Relaxed structures: PdPtSTe

In PdPtSTe, one S atom in 7 was replaced by P or Sb. All runs used one cell of 28 atoms, in which the atoms and the lattice relaxed.

PdPtSTe (R3m), relaxed in rev-vdW-DF2 (VASP):
{"group": "R3m", "cell": {"a": 3.819, "c": 18.993}, "sites": [["Pd", "3a", 0, 0, 0.3806], ["Pt", "3a", 0, 0, 0.6316], ["S", "3a", 0, 0, 0.0948], ["Te", "3a", 0, 0, 0.893]]}

P substituting for S in PdPtSTe (R3m), 1 in 7, relaxed in r2SCAN+D3(BJ) (VASP):
{"group": "R3", "cell": {"a": 10.058, "c": 19.062}, "sites": [["P", "3a", 0, 0, 0.9634], ["Pd", "3a", 0, 0, 0.6212], ["Pd", "9b", 0.0479, 0.8067, 0.286], ["Pd", "9b", 0.1316, 0.4181, 0.6144], ["Pt", "3a", 0, 0, 0.365], ["Pt", "9b", 0.0423, 0.8135, 0.031], ["Pt", "9b", 0.1438, 0.428, 0.3693], ["S", "9b", 0.0476, 0.8123, 0.5687], ["S", "9b", 0.1477, 0.4354, 0.9012], ["Te", "3a", 0, 0, 0.1153], ["Te", "9b", 0.0461, 0.8077, 0.7718], ["Te", "9b", 0.1479, 0.4279, 0.1027]]}

P substituting for S in PdPtSTe (R3m), 1 in 7, relaxed in rev-vdW-DF2 (VASP):
{"group": "R3", "cell": {"a": 10.112, "c": 19.071}, "sites": [["P", "3a", 0, 0, 0.9597], ["Pd", "3a", 0, 0, 0.6209], ["Pd", "9b", 0.0476, 0.8065, 0.2861], ["Pd", "9b", 0.1312, 0.4167, 0.6143], ["Pt", "3a", 0, 0, 0.365], ["Pt", "9b", 0.0428, 0.8146, 0.0308], ["Pt", "9b", 0.1447, 0.4283, 0.3692], ["S", "9b", 0.0464, 0.8117, 0.5679], ["S", "9b", 0.1477, 0.4355, 0.901], ["Te", "3a", 0, 0, 0.1162], ["Te", "9b", 0.0472, 0.8073, 0.7729], ["Te", "9b", 0.1474, 0.4275, 0.1038]]}

Sb substituting for S in PdPtSTe (R3m), 1 in 7, relaxed in r2SCAN+D3(BJ) (VASP):
{"group": "R3", "cell": {"a": 10.145, "c": 18.97}, "sites": [["Pd", "3a", 0, 0, 0.6254], ["Pd", "9b", 0.0485, 0.8089, 0.2855], ["Pd", "9b", 0.121, 0.4057, 0.6203], ["Pt", "3a", 0, 0, 0.3659], ["Pt", "9b", 0.0437, 0.8098, 0.0306], ["Pt", "9b", 0.1512, 0.4267, 0.3736], ["S", "9b", 0.0458, 0.8128, 0.5734], ["S", "9b", 0.1485, 0.4354, 0.903], ["Sb", "3a", 0, 0, 0.9146], ["Te", "3a", 0, 0, 0.1034], ["Te", "9b", 0.0561, 0.8124, 0.774], ["Te", "9b", 0.1484, 0.4284, 0.1032]]}

Sb substituting for S in PdPtSTe (R3m), 1 in 7, relaxed in rev-vdW-DF2 (VASP):
{"group": "R3", "cell": {"a": 10.197, "c": 18.997}, "sites": [["Pd", "3a", 0, 0, 0.6247], ["Pd", "9b", 0.0473, 0.8082, 0.2855], ["Pd", "9b", 0.122, 0.4055, 0.6208], ["Pt", "3a", 0, 0, 0.3657], ["Pt", "9b", 0.0449, 0.8111, 0.0305], ["Pt", "9b", 0.1523, 0.4267, 0.373], ["S", "9b", 0.0453, 0.8124, 0.5724], ["S", "9b", 0.147, 0.4347, 0.9028], ["Sb", "3a", 0, 0, 0.9127], ["Te", "3a", 0, 0, 0.105], ["Te", "9b", 0.0575, 0.8126, 0.7746], ["Te", "9b", 0.1477, 0.4286, 0.1043]]}
